Relaxed structures: Si3N4

In Si3N4, one Si atom in 12 (site 1 of 2) was replaced by Fe, Ce or Bi. All runs used one cell of 28 atoms, in which the atoms and the lattice relaxed.

Fe substituting for Si (site 1 of 2) in Si3N4 (P31c), 1 in 12, spin-polarized, relaxed in PBE (VASP):
28
Lattice="0.0321 0.014 5.7035 7.8656 -0.025 0.0444 3.9114 6.7748 0.0387" pbc="T T T"
N 7.975 4.515 0.881
Fe 6.268 3.889 1.115
Si 9.276 3.419 1.212
Si 8.092 6.229 1.205
N 6.736 2.094 1.357
N 10.54 4.623 1.415
N 6.408 6.708 1.386
N 8.91 6.487 2.743
Si 7.571 1.697 2.831
N 9.07 2.602 2.752
N 5.612 4.478 2.81
N 3.926 6.78 2.836
Si 10.452 5.631 2.851
Si 5.574 6.192 2.858
N 3.931 2.259 3.681
Si 4.18 0.565 4.005
Si 2.344 2.918 4.008
Si 5.292 3.292 4.002
N 2.515 0.043 4.207
N 6.597 2.122 4.207
N 10.504 4.611 4.256
N 5.015 4.127 5.503
N 5.004 0.328 5.56
N 1.752 2.331 5.567
Si 3.578 5.08 5.629
Si 1.687 0.574 5.655
Si 6.572 1.128 5.651
N 3.943 6.783 5.651

Ce substituting for Si (site 1 of 2) in Si3N4 (P31c), 1 in 12, relaxed in PBE (VASP):
28
Lattice="0.1223 0.0218 5.7397 8.0491 0.0331 0.168 4.0534 6.8371 0.11" pbc="T T T"
Ce 6.532 4.133 0.834
N 8.529 4.749 1.014
Si 9.66 3.536 1.444
Si 8.435 6.416 1.401
N 6.953 2.046 1.533
N 2.921 4.668 1.51
N 6.643 6.722 1.531
N 5.81 4.535 2.937
N 9.25 6.636 2.94
Si 7.809 1.762 2.986
N 9.331 2.689 2.961
N 4.14 6.838 2.991
Si 10.807 5.763 3.06
Si 5.788 6.226 3.053
N 4.007 2.242 3.646
Si 5.373 3.271 3.966
Si 4.322 0.597 4.123
Si 2.449 2.97 4.089
N 6.8 2.231 4.381
N 10.726 4.745 4.466
N 6.711 6.82 4.457
N 4.917 4.021 5.435
N 5.196 0.48 5.686
N 1.924 2.356 5.683
Si 3.684 5.137 5.689
Si 1.803 0.592 5.771
Si 6.82 1.178 5.833
N 4.179 6.83 5.761

Bi substituting for Si (site 1 of 2) in Si3N4 (P31c), 1 in 12, spin-polarized, relaxed in PBE (VASP):
28
Lattice="0.0924 0.0412 5.7649 7.9932 0.0186 0.1273 4.0125 6.8666 0.1127" pbc="T T T"
N 8.434 4.748 0.951
Bi 6.403 4.079 1.054
Si 9.565 3.535 1.381
Si 8.342 6.421 1.352
N 6.904 2.018 1.48
N 2.853 4.719 1.498
N 6.578 6.788 1.53
N 9.249 2.698 2.913
N 9.144 6.659 2.905
Si 7.748 1.75 2.957
N 5.774 4.597 3.045
Si 10.692 5.783 3.024
N 4.078 6.876 2.984
Si 5.735 6.313 3.056
N 3.985 2.286 3.641
Si 5.344 3.29 4.046
Si 4.282 0.624 4.091
Si 2.418 2.994 4.095
N 2.61 0.067 4.327
N 6.738 2.205 4.336
N 10.65 4.759 4.426
N 4.816 3.995 5.499
N 5.136 0.478 5.663
N 1.882 2.389 5.692
Si 3.628 5.18 5.711
Si 1.775 0.62 5.777
Si 6.754 1.179 5.788
N 4.116 6.873 5.775
